Relaxed structures: Sr2LaIn

In Sr2LaIn, every La atom was replaced by Nd, Sm or Lu. Each began in the structure of Sr2LaIn, and the atoms and the lattice relaxed within its symmetry.

Sr2LuIn (Fm-3m), held on the lattice of Sr2LaIn, relaxed in PBE (VASP):
{"group": "Fm-3m", "cell": {"a": 8.49}, "sites": [["In", "4b", 0, 0, 0.5], ["Lu", "4a", 0, 0, 0], ["Sr", "8c", 0.25, 0.25, 0.25]]}
